Relaxed structures: Be2Zn3CdSe4Te2

In Be2Zn3CdSe4Te2, a fraction x of the Se atoms was replaced by S. Every composition used one cell of 12 atoms with 4 of these sites, and the atoms and the lattice relaxed.

Be2Zn3CdSe4Te2 (P1), relaxed in r2SCAN+SOC:
12
Lattice="6.7501 -2.0205 -0.0312 4.2705 2.0182 5.1502 -2.4775 -4.0365 5.1807" pbc="T T T"
Zn 3.63 0.009 1.84
Se 1.185 -0.099 1.95
Zn 0.481 -2.025 3.32
Se 4.858 -4.048 4.025
Se 4.716 0.009 4.031
Be 4.365 -2.006 5.139
Be -2.345 -4.048 5.185
Te 1.925 -2.027 5.547
Te 8.772 0.009 5.629
Zn 7.94 -2.028 7.004
Se 5.457 -1.923 7.08
Cd 4.763 -4.035 8.487

Be2Zn3CdSe4Te2 (P1), relaxed in HSE06:
12
Lattice="6.7649 -2.021 -0.0341 4.278 2.0192 5.163 -2.4853 -4.0384 5.1965" pbc="T T T"
Zn 3.641 0.009 1.846
Se 1.181 -0.092 1.948
Zn 0.478 -2.026 3.328
Se 4.861 -4.048 4.046
Se 4.729 0.008 4.052
Be -2.357 -4.048 5.202
Be 4.37 -2.008 5.154
Te 1.941 -2.027 5.557
Te 8.797 0.009 5.632
Zn 7.955 -2.029 7.021
Se 5.459 -1.931 7.092
Cd 4.767 -4.037 8.511

Be2Zn3CdSe3STe2 (P1), relaxed in PBEsol:
12
Lattice="6.6575 -1.9858 -0.0298 4.2118 1.9805 5.067 -2.4418 -3.9642 5.097" pbc="T T T"
Se 1.188 -0.095 1.913
Zn 3.631 0.01 1.887
Zn 0.464 -1.989 3.274
Se 4.784 -3.976 3.969
S 4.653 0.006 3.982
Be 4.313 -1.888 5.008
Be 4.362 1.887 5.026
Te 1.916 -1.992 5.458
Te 8.66 0.007 5.527
Zn 7.816 -1.997 6.9
Se 5.364 -1.893 6.954
Cd 4.632 -3.966 8.359

Be2Zn3CdSe3STe2 (P1), relaxed in r2SCAN+SOC:
12
Lattice="6.7134 -2.0027 -0.0305 4.2465 1.9967 5.1021 -2.4623 -3.9964 5.1325" pbc="T T T"
Se 1.199 -0.099 1.927
Zn 3.658 0.008 1.895
Zn 0.47 -2.006 3.295
Se 4.831 -4.01 3.988
S 4.69 0.006 4.004
Be 4.348 -1.896 5.054
Be 4.395 1.897 5.069
Te 1.927 -2.008 5.5
Te 8.727 0.006 5.566
Zn 7.885 -2.012 6.946
Se 5.413 -1.906 7.003
Cd 4.671 -3.999 8.412

Be2Zn3CdSe3STe2 (P1), relaxed in HSE06:
12
Lattice="6.7282 -2.0027 -0.032 4.255 1.9972 5.116 -2.4691 -3.9973 5.148" pbc="T T T"
Se 1.195 -0.092 1.925
Zn 3.668 0.008 1.901
Zn 0.467 -2.006 3.303
Se 4.834 -4.01 4.009
S 4.706 0.006 4.025
Be 4.354 -1.898 5.069
Be 4.399 1.898 5.084
Te 1.944 -2.008 5.509
Te 8.754 0.005 5.572
Zn 7.9 -2.012 6.966
Se 5.416 -1.912 7.016
Cd 4.679 -3.999 8.439

Be2Zn3CdSe2S2Te2 (P1), relaxed in PBEsol:
12
Lattice="6.6144 -1.9631 -0.019 4.1934 1.9607 5.0303 -2.4187 -3.9212 5.0483" pbc="T T T"
Se 1.164 -0.095 1.886
Zn 3.595 0.013 1.888
Zn 0.39 -1.969 3.252
S 4.765 -3.934 3.941
S 4.622 0.009 3.959
Be 4.316 -1.95 4.937
Te 1.909 -1.971 5.4
Te 8.627 0.011 5.499
Zn 7.83 -1.975 6.922
Se 5.361 -1.87 6.895
Cd 4.608 -3.919 8.306
Be 1.938 -1.969 9.998

Be2Zn3CdSe2S2Te2 (P1), relaxed in r2SCAN+SOC:
12
Lattice="6.6715 -1.9805 -0.0191 4.2296 1.9777 5.0658 -2.4389 -3.9538 5.0829" pbc="T T T"
Se 1.177 -0.097 1.9
Zn 3.624 0.011 1.896
Zn 0.398 -1.986 3.272
S 4.811 -3.969 3.961
S 4.662 0.01 3.978
Be 4.351 -1.957 4.983
Te 1.921 -1.987 5.441
Te 8.696 0.011 5.539
Se 5.409 -1.885 6.945
Zn 7.899 -1.99 6.967
Cd 4.65 -3.954 8.36
Be 1.952 -1.989 10.078

Be2Zn3CdSe2S2Te2 (P1), relaxed in HSE06:
12
Lattice="6.6867 -1.9799 -0.0207 4.2382 1.9777 5.0793 -2.446 -3.954 5.0983" pbc="T T T"
Se 1.173 -0.09 1.898
Zn 3.634 0.011 1.902
Zn 0.396 -1.985 3.281
S 4.815 -3.968 3.982
S 4.678 0.009 3.998
Be 4.356 -1.959 4.999
Te 1.938 -1.987 5.451
Te 8.723 0.01 5.544
Zn 7.914 -1.99 6.985
Se 5.412 -1.891 6.958
Cd 4.658 -3.953 8.385
Be 1.949 -1.989 10.109

Be2Zn3CdSeS3Te2 (P1), relaxed in PBEsol:
12
Lattice="6.5556 -1.9473 -0.0276 4.1506 1.9491 4.9754 -2.408 -3.903 5.0068" pbc="T T T"
Se 1.15 -0.098 1.878
Zn 3.569 0.01 1.879
Zn 0.391 -2.018 3.18
S 4.71 -3.917 3.891
S 4.604 0.008 3.934
Be 4.316 -1.93 4.961
Te 1.885 -1.96 5.352
Te 8.534 0.006 5.429
Zn 7.653 -1.955 6.84
S 5.29 -1.852 6.815
Cd 4.575 -3.839 8.173
Be 1.911 -1.963 9.897

Be2Zn3CdSeS3Te2 (P1), relaxed in r2SCAN+SOC:
12
Lattice="6.6121 -1.9653 -0.0291 4.1856 1.9678 5.0106 -2.4286 -3.9355 5.0405" pbc="T T T"
Se 1.161 -0.101 1.892
Zn 3.596 0.006 1.885
Zn 0.398 -2.034 3.201
S 4.757 -3.957 3.911
S 4.642 0.01 3.953
Be 4.35 -1.929 5.008
Te 1.896 -1.977 5.393
Te 8.6 0.007 5.467
Zn 7.725 -1.971 6.883
S 5.338 -1.864 6.861
Cd 4.614 -3.873 8.223
Be 1.923 -1.981 9.974

Be2Zn3CdSeS3Te2 (P1), relaxed in HSE06:
12
Lattice="6.6288 -1.9653 -0.031 4.1948 1.9677 5.0231 -2.436 -3.9349 5.0546" pbc="T T T"
Se 1.159 -0.094 1.889
Zn 3.606 0.007 1.892
Zn 0.396 -2.032 3.208
S 4.762 -3.954 3.931
S 4.658 0.011 3.972
Be 4.356 -1.934 5.023
Te 1.914 -1.977 5.401
Te 8.63 0.008 5.471
Zn 7.743 -1.971 6.898
S 5.342 -1.872 6.873
Cd 4.622 -3.875 8.249
Be 1.922 -1.978 10.002

Be2Zn3CdS4Te2 (P1), relaxed in PBEsol:
12
Lattice="6.5038 -1.9386 -0.0354 4.1103 1.9358 4.9193 -2.391 -3.8716 4.9537" pbc="T T T"
S 1.127 -0.104 1.844
Zn 3.44 0.007 1.847
Zn 0.412 -1.942 3.104
S 4.699 -3.882 3.863
S 4.556 0.007 3.876
Be -2.179 -3.885 4.939
Be 4.285 -1.922 4.897
Te 1.858 -1.944 5.292
Te 8.462 0.009 5.362
S 5.242 -1.837 6.747
Zn 7.591 -1.944 6.777
Cd 4.538 -3.872 8.036

Be2Zn3CdS4Te2 (P1), relaxed in r2SCAN+SOC:
12
Lattice="6.5603 -1.9558 -0.0375 4.1446 1.953 4.9531 -2.4128 -3.9049 4.9889" pbc="T T T"
S 1.14 -0.108 1.855
Zn 3.471 0.004 1.852
Zn 0.417 -1.959 3.128
S 4.743 -3.917 3.884
S 4.594 0.007 3.896
Be 4.319 -1.929 4.941
Be -2.203 -3.925 4.983
Te 1.868 -1.96 5.334
Te 8.527 0.009 5.397
Zn 7.659 -1.958 6.82
S 5.288 -1.849 6.793
Cd 4.575 -3.906 8.086

Be2Zn3CdS4Te2 (P1), relaxed in HSE06:
12
Lattice="6.5774 -1.9552 -0.0401 4.1536 1.9529 4.9651 -2.4214 -3.9048 5.0037" pbc="T T T"
S 1.136 -0.099 1.853
Zn 3.482 0.005 1.858
Zn 0.414 -1.959 3.135
S 4.748 -3.916 3.903
S 4.61 0.007 3.915
Be -2.215 -3.922 5
Be 4.325 -1.932 4.955
Te 1.885 -1.961 5.341
Te 8.556 0.01 5.401
Zn 7.677 -1.959 6.834
S 5.293 -1.857 6.803
Cd 4.58 -3.905 8.112
